Relaxed structures: Mg2STe

A uniaxial stress strained Mg2STe along [0001]. Positive strain is tensile. Indices refer to the conventional cell of the ordered crystal (P3m1). The atoms and the rest of the lattice relaxed, so that the only stress is the imposed one.

Mg2STe (P3m1), relaxed in HSE06 (our DFT code):
{"group": "P3m1", "cell": {"a": 4.288, "c": 13.979}, "sites": [["Mg", "1a", 0, 0, 0.7519], ["Mg", "1b", "1/3", "2/3", 0.5299], ["Mg", "1b", "1/3", "2/3", 0.9689], ["Mg", "1c", "2/3", "1/3", 0.2493], ["S", "1a", 0, 0, 0.9258], ["S", "1b", "1/3", "2/3", 0.7054], ["Te", "1b", "1/3", "2/3", 0.1693], ["Te", "1c", "2/3", "1/3", 0.4494]]}

Mg2STe (P3m1), relaxed in vdW-DF3-opt2 (Quantum ESPRESSO):
{"group": "P3m1", "cell": {"a": 4.288, "c": 13.991}, "sites": [["Mg", "1a", 0, 0, 0.7518], ["Mg", "1b", "1/3", "2/3", 0.5302], ["Mg", "1b", "1/3", "2/3", 0.9686], ["Mg", "1c", "2/3", "1/3", 0.2494], ["S", "1a", 0, 0, 0.926], ["S", "1b", "1/3", "2/3", 0.7058], ["Te", "1b", "1/3", "2/3", 0.1689], ["Te", "1c", "2/3", "1/3", 0.4493]]}

Mg2STe (P3m1), relaxed in sX-LDA (VASP):
{"group": "P3m1", "cell": {"a": 4.203, "c": 13.695}, "sites": [["Mg", "1a", 0, 0, 0.7519], ["Mg", "1b", "1/3", "2/3", 0.5296], ["Mg", "1b", "1/3", "2/3", 0.9691], ["Mg", "1c", "2/3", "1/3", 0.2493], ["S", "1a", 0, 0, 0.9263], ["S", "1b", "1/3", "2/3", 0.7055], ["Te", "1b", "1/3", "2/3", 0.1692], ["Te", "1c", "2/3", "1/3", 0.4491]]}

Mg2STe (P3m1), -1% uniaxial strain along [0001], relaxed in HSE06 (our DFT code):
{"group": "P3m1", "cell": {"a": 4.302, "c": 13.839}, "sites": [["Mg", "1a", 0, 0, 0.7516], ["Mg", "1b", "1/3", "2/3", 0.5297], ["Mg", "1b", "1/3", "2/3", 0.9676], ["Mg", "1c", "2/3", "1/3", 0.2486], ["S", "1a", 0, 0, 0.9265], ["S", "1b", "1/3", "2/3", 0.7064], ["Te", "1b", "1/3", "2/3", 0.1695], ["Te", "1c", "2/3", "1/3", 0.4501]]}

Mg2STe (P3m1), -1% uniaxial strain along [0001], relaxed in PBEsol (our DFT code):
{"group": "P3m1", "cell": {"a": 4.291, "c": 13.771}, "sites": [["Mg", "1a", 0, 0, 0.7514], ["Mg", "1b", "1/3", "2/3", 0.5304], ["Mg", "1b", "1/3", "2/3", 0.9661], ["Mg", "1c", "2/3", "1/3", 0.2482], ["S", "1a", 0, 0, 0.9271], ["S", "1b", "1/3", "2/3", 0.7079], ["Te", "1b", "1/3", "2/3", 0.1685], ["Te", "1c", "2/3", "1/3", 0.4502]]}

Mg2STe (P3m1), -1% uniaxial strain along [0001], relaxed in r2SCAN (our DFT code):
{"group": "P3m1", "cell": {"a": 4.304, "c": 13.84}, "sites": [["Mg", "1a", 0, 0, 0.7515], ["Mg", "1b", "1/3", "2/3", 0.5295], ["Mg", "1b", "1/3", "2/3", 0.9678], ["Mg", "1c", "2/3", "1/3", 0.2486], ["S", "1a", 0, 0, 0.9266], ["S", "1b", "1/3", "2/3", 0.7063], ["Te", "1b", "1/3", "2/3", 0.1696], ["Te", "1c", "2/3", "1/3", 0.4501]]}

Mg2STe (P3m1), -1% uniaxial strain along [0001], relaxed in LDA (GPAW):
{"group": "P3m1", "cell": {"a": 4.244, "c": 13.623}, "sites": [["Mg", "1a", 0, 0, 0.7514], ["Mg", "1b", "1/3", "2/3", 0.5302], ["Mg", "1b", "1/3", "2/3", 0.9663], ["Mg", "1c", "2/3", "1/3", 0.2482], ["S", "1a", 0, 0, 0.9274], ["S", "1b", "1/3", "2/3", 0.7079], ["Te", "1b", "1/3", "2/3", 0.1685], ["Te", "1c", "2/3", "1/3", 0.4501]]}

Mg2STe (P3m1), -1% uniaxial strain along [0001], relaxed in vdW-DF3-opt2 (Quantum ESPRESSO):
{"group": "P3m1", "cell": {"a": 4.302, "c": 13.851}, "sites": [["Mg", "1a", 0, 0, 0.7514], ["Mg", "1b", "1/3", "2/3", 0.5299], ["Mg", "1b", "1/3", "2/3", 0.9673], ["Mg", "1c", "2/3", "1/3", 0.2486], ["S", "1a", 0, 0, 0.9268], ["S", "1b", "1/3", "2/3", 0.7068], ["Te", "1b", "1/3", "2/3", 0.1691], ["Te", "1c", "2/3", "1/3", 0.45]]}

Mg2STe (P3m1), -1% uniaxial strain along [0001], relaxed in sX-LDA (VASP):
{"group": "P3m1", "cell": {"a": 4.216, "c": 13.559}, "sites": [["Mg", "1a", 0, 0, 0.7515], ["Mg", "1b", "1/3", "2/3", 0.5294], ["Mg", "1b", "1/3", "2/3", 0.9678], ["Mg", "1c", "2/3", "1/3", 0.2485], ["S", "1a", 0, 0, 0.9271], ["S", "1b", "1/3", "2/3", 0.7066], ["Te", "1b", "1/3", "2/3", 0.1694], ["Te", "1c", "2/3", "1/3", 0.4498]]}

Mg2STe (P3m1), -2% uniaxial strain along [0001], relaxed in HSE06 (our DFT code):
{"group": "P3m1", "cell": {"a": 4.315, "c": 13.699}, "sites": [["Mg", "1a", 0, 0, 0.7512], ["Mg", "1b", "1/3", "2/3", 0.5294], ["Mg", "1b", "1/3", "2/3", 0.9662], ["Mg", "1c", "2/3", "1/3", 0.2478], ["S", "1a", 0, 0, 0.9273], ["S", "1b", "1/3", "2/3", 0.7075], ["Te", "1b", "1/3", "2/3", 0.1698], ["Te", "1c", "2/3", "1/3", 0.4508]]}

Mg2STe (P3m1), -2% uniaxial strain along [0001], relaxed in PBEsol (our DFT code):
{"group": "P3m1", "cell": {"a": 4.305, "c": 13.632}, "sites": [["Mg", "1a", 0, 0, 0.7511], ["Mg", "1b", "1/3", "2/3", 0.5302], ["Mg", "1b", "1/3", "2/3", 0.9645], ["Mg", "1c", "2/3", "1/3", 0.2474], ["S", "1a", 0, 0, 0.928], ["S", "1b", "1/3", "2/3", 0.7092], ["Te", "1b", "1/3", "2/3", 0.1687], ["Te", "1c", "2/3", "1/3", 0.451]]}

Mg2STe (P3m1), -2% uniaxial strain along [0001], relaxed in r2SCAN (our DFT code):
{"group": "P3m1", "cell": {"a": 4.318, "c": 13.7}, "sites": [["Mg", "1a", 0, 0, 0.7511], ["Mg", "1b", "1/3", "2/3", 0.5292], ["Mg", "1b", "1/3", "2/3", 0.9664], ["Mg", "1c", "2/3", "1/3", 0.2478], ["S", "1a", 0, 0, 0.9273], ["S", "1b", "1/3", "2/3", 0.7074], ["Te", "1b", "1/3", "2/3", 0.1699], ["Te", "1c", "2/3", "1/3", 0.4509]]}

Mg2STe (P3m1), -2% uniaxial strain along [0001], relaxed in LDA (GPAW):
{"group": "P3m1", "cell": {"a": 4.258, "c": 13.486}, "sites": [["Mg", "1a", 0, 0, 0.751], ["Mg", "1b", "1/3", "2/3", 0.53], ["Mg", "1b", "1/3", "2/3", 0.9647], ["Mg", "1c", "2/3", "1/3", 0.2473], ["S", "1a", 0, 0, 0.9283], ["S", "1b", "1/3", "2/3", 0.7092], ["Te", "1b", "1/3", "2/3", 0.1687], ["Te", "1c", "2/3", "1/3", 0.4509]]}

Mg2STe (P3m1), -2% uniaxial strain along [0001], relaxed in vdW-DF3-opt2 (Quantum ESPRESSO):
{"group": "P3m1", "cell": {"a": 4.315, "c": 13.711}, "sites": [["Mg", "1a", 0, 0, 0.7511], ["Mg", "1b", "1/3", "2/3", 0.5297], ["Mg", "1b", "1/3", "2/3", 0.9658], ["Mg", "1c", "2/3", "1/3", 0.2477], ["S", "1a", 0, 0, 0.9276], ["S", "1b", "1/3", "2/3", 0.708], ["Te", "1b", "1/3", "2/3", 0.1693], ["Te", "1c", "2/3", "1/3", 0.4507]]}

Mg2STe (P3m1), -2% uniaxial strain along [0001], relaxed in sX-LDA (VASP):
{"group": "P3m1", "cell": {"a": 4.23, "c": 13.422}, "sites": [["Mg", "1a", 0, 0, 0.7511], ["Mg", "1b", "1/3", "2/3", 0.5291], ["Mg", "1b", "1/3", "2/3", 0.9663], ["Mg", "1c", "2/3", "1/3", 0.2476], ["S", "1a", 0, 0, 0.9279], ["S", "1b", "1/3", "2/3", 0.7077], ["Te", "1b", "1/3", "2/3", 0.1696], ["Te", "1c", "2/3", "1/3", 0.4506]]}

Mg2STe (P3m1), -3% uniaxial strain along [0001], relaxed in HSE06 (our DFT code):
{"group": "P3m1", "cell": {"a": 4.329, "c": 13.559}, "sites": [["Mg", "1a", 0, 0, 0.7508], ["Mg", "1b", "1/3", "2/3", 0.5291], ["Mg", "1b", "1/3", "2/3", 0.9647], ["Mg", "1c", "2/3", "1/3", 0.2469], ["S", "1a", 0, 0, 0.9281], ["S", "1b", "1/3", "2/3", 0.7087], ["Te", "1b", "1/3", "2/3", 0.17], ["Te", "1c", "2/3", "1/3", 0.4516]]}

Mg2STe (P3m1), -3% uniaxial strain along [0001], relaxed in PBEsol (our DFT code):
{"group": "P3m1", "cell": {"a": 4.32, "c": 13.493}, "sites": [["Mg", "1a", 0, 0, 0.7507], ["Mg", "1b", "1/3", "2/3", 0.53], ["Mg", "1b", "1/3", "2/3", 0.9626], ["Mg", "1c", "2/3", "1/3", 0.2464], ["S", "1a", 0, 0, 0.9289], ["S", "1b", "1/3", "2/3", 0.7106], ["Te", "1b", "1/3", "2/3", 0.1689], ["Te", "1c", "2/3", "1/3", 0.4519]]}

Mg2STe (P3m1), -3% uniaxial strain along [0001], relaxed in r2SCAN (our DFT code):
{"group": "P3m1", "cell": {"a": 4.331, "c": 13.56}, "sites": [["Mg", "1a", 0, 0, 0.7508], ["Mg", "1b", "1/3", "2/3", 0.529], ["Mg", "1b", "1/3", "2/3", 0.9648], ["Mg", "1c", "2/3", "1/3", 0.2469], ["S", "1a", 0, 0, 0.9282], ["S", "1b", "1/3", "2/3", 0.7086], ["Te", "1b", "1/3", "2/3", 0.1701], ["Te", "1c", "2/3", "1/3", 0.4517]]}

Mg2STe (P3m1), -3% uniaxial strain along [0001], relaxed in LDA (GPAW):
{"group": "P3m1", "cell": {"a": 4.273, "c": 13.348}, "sites": [["Mg", "1a", 0, 0, 0.7507], ["Mg", "1b", "1/3", "2/3", 0.5298], ["Mg", "1b", "1/3", "2/3", 0.9628], ["Mg", "1c", "2/3", "1/3", 0.2463], ["S", "1a", 0, 0, 0.9292], ["S", "1b", "1/3", "2/3", 0.7106], ["Te", "1b", "1/3", "2/3", 0.1688], ["Te", "1c", "2/3", "1/3", 0.4517]]}

Mg2STe (P3m1), -3% uniaxial strain along [0001], relaxed in vdW-DF3-opt2 (Quantum ESPRESSO):
{"group": "P3m1", "cell": {"a": 4.329, "c": 13.571}, "sites": [["Mg", "1a", 0, 0, 0.7507], ["Mg", "1b", "1/3", "2/3", 0.5295], ["Mg", "1b", "1/3", "2/3", 0.9642], ["Mg", "1c", "2/3", "1/3", 0.2468], ["S", "1a", 0, 0, 0.9285], ["S", "1b", "1/3", "2/3", 0.7093], ["Te", "1b", "1/3", "2/3", 0.1695], ["Te", "1c", "2/3", "1/3", 0.4515]]}

Mg2STe (P3m1), -3% uniaxial strain along [0001], relaxed in sX-LDA (VASP):
{"group": "P3m1", "cell": {"a": 4.246, "c": 13.285}, "sites": [["Mg", "1a", 0, 0, 0.7507], ["Mg", "1b", "1/3", "2/3", 0.5288], ["Mg", "1b", "1/3", "2/3", 0.9647], ["Mg", "1c", "2/3", "1/3", 0.2467], ["S", "1a", 0, 0, 0.9288], ["S", "1b", "1/3", "2/3", 0.709], ["Te", "1b", "1/3", "2/3", 0.1699], ["Te", "1c", "2/3", "1/3", 0.4514]]}

Mg2STe (P3m1), -3% uniaxial strain along [0001], other dimensions held, relaxed in HSE06 (our DFT code):
{"group": "P3m1", "cell": {"a": 4.288, "c": 13.559}, "sites": [["Mg", "1a", 0, 0, 0.751], ["Mg", "1b", "1/3", "2/3", 0.5297], ["Mg", "1b", "1/3", "2/3", 0.9651], ["Mg", "1c", "2/3", "1/3", 0.2474], ["S", "1a", 0, 0, 0.9279], ["S", "1b", "1/3", "2/3", 0.7086], ["Te", "1b", "1/3", "2/3", 0.1693], ["Te", "1c", "2/3", "1/3", 0.451]]}

Mg2STe (P3m1), -3% uniaxial strain along [0001], other dimensions held, relaxed in PBEsol (our DFT code):
{"group": "P3m1", "cell": {"a": 4.277, "c": 13.493}, "sites": [["Mg", "1a", 0, 0, 0.7509], ["Mg", "1b", "1/3", "2/3", 0.5305], ["Mg", "1b", "1/3", "2/3", 0.9632], ["Mg", "1c", "2/3", "1/3", 0.247], ["S", "1a", 0, 0, 0.9287], ["S", "1b", "1/3", "2/3", 0.7104], ["Te", "1b", "1/3", "2/3", 0.1681], ["Te", "1c", "2/3", "1/3", 0.4512]]}

Mg2STe (P3m1), -3% uniaxial strain along [0001], other dimensions held, relaxed in r2SCAN (our DFT code):
{"group": "P3m1", "cell": {"a": 4.291, "c": 13.56}, "sites": [["Mg", "1a", 0, 0, 0.7509], ["Mg", "1b", "1/3", "2/3", 0.5295], ["Mg", "1b", "1/3", "2/3", 0.9653], ["Mg", "1c", "2/3", "1/3", 0.2475], ["S", "1a", 0, 0, 0.928], ["S", "1b", "1/3", "2/3", 0.7084], ["Te", "1b", "1/3", "2/3", 0.1695], ["Te", "1c", "2/3", "1/3", 0.451]]}

Mg2STe (P3m1), -3% uniaxial strain along [0001], other dimensions held, relaxed in LDA (GPAW):
{"group": "P3m1", "cell": {"a": 4.231, "c": 13.348}, "sites": [["Mg", "1a", 0, 0, 0.7509], ["Mg", "1b", "1/3", "2/3", 0.5304], ["Mg", "1b", "1/3", "2/3", 0.9634], ["Mg", "1c", "2/3", "1/3", 0.247], ["S", "1a", 0, 0, 0.929], ["S", "1b", "1/3", "2/3", 0.7104], ["Te", "1b", "1/3", "2/3", 0.1681], ["Te", "1c", "2/3", "1/3", 0.451]]}

Mg2STe (P3m1), -3% uniaxial strain along [0001], other dimensions held, relaxed in vdW-DF3-opt2 (Quantum ESPRESSO):
{"group": "P3m1", "cell": {"a": 4.288, "c": 13.571}, "sites": [["Mg", "1a", 0, 0, 0.7509], ["Mg", "1b", "1/3", "2/3", 0.5301], ["Mg", "1b", "1/3", "2/3", 0.9646], ["Mg", "1c", "2/3", "1/3", 0.2474], ["S", "1a", 0, 0, 0.9283], ["S", "1b", "1/3", "2/3", 0.7091], ["Te", "1b", "1/3", "2/3", 0.1688], ["Te", "1c", "2/3", "1/3", 0.4509]]}

Mg2STe (P3m1), -3% uniaxial strain along [0001], other dimensions held, relaxed in sX-LDA (VASP):
{"group": "P3m1", "cell": {"a": 4.203, "c": 13.285}, "sites": [["Mg", "1a", 0, 0, 0.7509], ["Mg", "1b", "1/3", "2/3", 0.5294], ["Mg", "1b", "1/3", "2/3", 0.9652], ["Mg", "1c", "2/3", "1/3", 0.2473], ["S", "1a", 0, 0, 0.9286], ["S", "1b", "1/3", "2/3", 0.7088], ["Te", "1b", "1/3", "2/3", 0.1692], ["Te", "1c", "2/3", "1/3", 0.4507]]}
